Relaxed structures: TaNbP2

Films of TaNbP2 with (100) faces were cut to different thicknesses. Each has the bulk's composition, and bare surfaces. Indices refer to the conventional cell of the ordered crystal (Imm2). On the hexagonal axes of the simpler crystal in which Nb and Ta aren't told apart, (100) is of the type {11-20}. The in-plane lattice was held at the bulk's, and all atoms relaxed.

The (100) surface of TaNbP2 (Imm2), 5.0 Å film, relaxed in PBE (VASP):
12
Lattice="5.7567 0 0 0 6.677 0 0 0 16.323" pbc="T T F"
P 4.756 1.683 6.305
P 4.756 4.994 6.305
Ta 0.772 0 6.824
Nb 0.838 3.339 6.845
Nb 4.025 0 8.162
P 2.097 1.636 8.162
Ta 4.079 3.339 8.162
P 2.097 5.041 8.162
Ta 0.772 0 9.499
Nb 0.838 3.339 9.478
P 4.756 1.683 10.018
P 4.756 4.994 10.018

The (100) surface of TaNbP2 (Imm2), 6.6 Å film, relaxed in PBE (VASP):
16
Lattice="5.7567 0 0 0 6.677 0 0 0 17.9845" pbc="T T F"
P 4.826 1.694 6.449
P 4.826 4.983 6.449
Nb 0.886 3.339 6.706
Ta 0.821 0 6.777
Nb 3.881 0 8.12
P 1.958 1.679 8.18
Ta 3.871 3.339 8.153
P 1.958 4.998 8.18
Ta 0.993 0 9.832
P 4.836 1.659 9.804
P 4.836 5.018 9.804
Nb 1.003 3.339 9.865
Ta 3.699 3.339 11.207
Nb 3.764 0 11.279
P 1.947 1.645 11.535
P 1.947 5.032 11.535

The (100) surface of TaNbP2 (Imm2), 8.3 Å film, relaxed in PBE (VASP):
20
Lattice="5.7567 0 0 0 6.677 0 0 0 19.646" pbc="T T F"
P 4.819 1.692 6.46
P 4.819 4.985 6.46
Nb 0.884 3.339 6.662
Ta 0.821 0 6.781
Nb 3.878 0 8.145
P 1.961 1.689 8.177
Ta 3.878 3.339 8.158
P 1.961 4.988 8.177
Ta 0.95 0 9.823
P 4.799 1.673 9.823
Nb 0.977 3.339 9.823
P 4.799 5.004 9.823
Nb 3.878 0 11.501
P 1.961 1.689 11.469
Ta 3.878 3.339 11.488
P 1.961 4.988 11.469
Ta 0.821 0 12.865
Nb 0.884 3.339 12.984
P 4.819 1.692 13.186
P 4.819 4.985 13.186

The (100) surface of TaNbP2 (Imm2), 10.0 Å film, relaxed in PBE (VASP):
24
Lattice="5.7567 0 0 0 6.677 0 0 0 21.3075" pbc="T T F"
P 4.817 1.708 6.453
P 4.817 4.969 6.453
Nb 0.9 3.339 6.655
Ta 0.804 0 6.767
Nb 3.886 0 8.132
P 1.961 1.684 8.176
Ta 3.873 3.339 8.156
P 1.961 4.993 8.176
Ta 0.95 0 9.816
P 4.801 1.67 9.83
Nb 0.971 3.339 9.835
P 4.801 5.007 9.83
Nb 3.849 0 11.473
P 1.922 1.668 11.478
Ta 3.829 3.339 11.491
P 1.922 5.009 11.478
P 4.839 1.654 13.132
P 4.839 5.023 13.132
Ta 0.995 0 13.151
Nb 1.008 3.339 13.176
Ta 3.682 3.339 14.54
Nb 3.778 0 14.652
P 1.938 1.631 14.855
P 1.938 5.047 14.855
